Crystal record: HfZr2In (P4/mmm)

HfZr2In was built from HfTi2In (P4/mmm) by replacing Ti by Zr.

The geometry is from r2SCAN (VASP, 500 eV cutoff) under symmetry constraints. Single-point runs followed with the hybrid HSE06 (VASP) and RPA@r2SCAN (VASP). Values from PBEsol (VASP) follow a separate relaxation.

Computing times, on virtual CPUs of a shared Intel Xeon server
Method | k-points | One run
r2SCAN (VASP) | 9×9×9 | not given
r2SCAN (GPAW) | 9×9×9 | 4 min on 2 CPUs
PBEsol (VASP) | 9×9×9 | not given
r2SCAN+SOC (VASP) | 9×9×9 | not given
SCAN (VASP) | 9×9×9 | not given
OFR2 (VASP) | 9×9×9 | not given
HSE06 (VASP) | 10×10×10 | not given
RPA@r2SCAN (VASP) | n/a | not given
One run is the wall time to compute the 4-atom cell from scratch, at fixed geometry with those k-points, plus any analysis of its bands, orbitals and charges, which differs between methods. HSE06 (VASP) takes its exact exchange from every second k-point along each axis. The RPA's time for a cell covers about twenty starts of its program, on the primitive cell and several k-meshes, which count as one run.

The RPA's numerical error is about 5 meV per atom in a crystal with a clear gap and 15 in one without, or at times three times that, so it doesn't resolve smaller differences. The Fermi velocity is from interpolated bands, which at times puts it 10 to 20% too low. HSE06 tends to make a metal's bands too wide and its moments too large, so a GGA is often nearer to measurement. The density of states is a broadened average over interpolated bands, and can be 20% or more from the value at the Fermi level itself.

Tetragonal, P4/mmm (No. 123), with a = 4.453 Å, c = 4.436 Å
Zr 2e (0, 1/2, 1/2)
In 1c (1/2, 1/2, 0)
Hf 1a (0, 0, 0)

Property | Method and value
Formation energy (eV/atom) | r2SCAN gives −0.258, PBEsol gives −0.259, RPA@r2SCAN gives −0.231
Volume per atom (Å³) | r2SCAN gives 21.99, PBEsol gives 21.25
Bulk modulus (GPa) | r2SCAN gives 104, PBEsol gives 108
Density of states at E_F (states/eV per atom) | r2SCAN gives 0.80, HSE06 gives 0.63, PBEsol gives 0.77
Shear modulus (GPa) | r2SCAN gives 58, PBEsol gives 57
Debye temperature from elasticity (K) | r2SCAN gives 301, PBEsol gives 297
Highest phonon at Γ (cm⁻¹) | PBEsol gives 189
Mean Fermi velocity (10⁵ m/s) | r2SCAN gives 3.0, HSE06 gives 4.5, PBEsol gives 3.1

It has no band gap in r2SCAN, and the states at the Fermi level are mainly Zr d and Hf d. It has none in HSE06 either. With 12×12×12 k-points in place of 9×9×9, r2SCAN gives a mean Fermi velocity of 3.6 × 10⁵ m/s.

At 0 K, PBEsol finds no imaginary vibration at the zone centre.